Crystal record: GeCr2VSeS5 (P1)

This crystal was derived from GeCr2VSe6 (R3) by replacing 83.3% of the Se by S in an ordered pattern.

How was it computed?
We optimised the atoms and lattice with plane-wave PBEsol in GPAW. For comparison we relaxed it with the machine-learned potential MACE-MPA-0.

Computing times, on virtual CPUs of a shared AMD EPYC server
Method | k-points | One run
PBEsol (GPAW) | 6×6×6 | 7.8 min on 8 CPUs
r2SCAN (VASP) | 6×6×6 | not given
HSE06 (VASP) | 3×3×3 | not given
MACE-MPA-0 | n/a | under 1 s on 1 CPU
PBEsol+DMFT (w2dynamics) | 6×8×6 | not given
One run is the wall time to compute the 10-atom cell from scratch, at fixed geometry with those k-points, plus any analysis of its bands, orbitals and charges, which differs between methods. DMFT's k-points and times are for primitive cells, which can have fewer atoms, and one run covers its bands and all the iterations of its loop.

The formation energy's elemental references include the S8 molecule. Bulk GeCr2VSeS5 was computed with parallel spins. At its relaxed geometry under PBEsol, one antiparallel start ends about 85 meV per magnetic atom higher, and no other order was tried.

Where are the atoms?
data_GeCr2VSeS5
_symmetry_space_group_name_H-M 'P1'
_symmetry_Int_Tables_number 1
_cell_length_a 6.068
_cell_length_b 6.095
_cell_length_c 6.435
_cell_angle_alpha 117.61
_cell_angle_beta 90.44
_cell_angle_gamma 119.83
loop_
_atom_site_label
_atom_site_fract_x
_atom_site_fract_y
_atom_site_fract_z
V1 0.3113 0.6147 0.9152
Cr1 0.0007 0.9886 0.9999
Cr2 0.5102 0.0197 0.5182
Ge1 0.7899 0.6092 0.4127
S1 0.6023 0.8282 0.7272
S2 0.2258 0.129 0.7263
S3 0.905 0.5009 0.7253
Se1 0.1144 0.4984 0.2229
S4 0.3863 0.0973 0.217
S5 0.7155 0.8369 0.2197

What does the calculation predict?
Formation energy (eV/atom): PBEsol gives −0.614, MACE-MPA-0 gives −0.548
Spin moment per atom (μB): PBEsol gives 0.73
Volume per atom (Å³): PBEsol gives 17.40, MACE-MPA-0 gives 18.38
Bulk modulus (GPa): MACE-MPA-0 gives 67

It has no band gap in PBEsol, and the states at the Fermi level are mainly V d and Cr d. Dynamical mean-field theory (PBEsol+DMFT in w2dynamics; U = 4.5 eV and J = 0.7 eV on Cr d; U = 4.9 eV and J = 0.64 eV on V d; a static U of 3 eV on S p and 3 eV on Se p) describes the paramagnet at 600 K. Such results depend on U and J, and some true Mott insulators stay metals. The paramagnet is a bad metal, in which d electrons of V and Cr scatter too strongly to form quasiparticles, so it has no mass enhancement. It has unscreened d moments of up to 3.0 μB.

What is known of its stability?
At 0 K, MACE-MPA-0 finds no imaginary vibration in a supercell of 80 atoms. Its PBEsol energy of mixing from GeCr2VSe6 and GeCr2VS6 in the R3 structure is +10 meV/atom.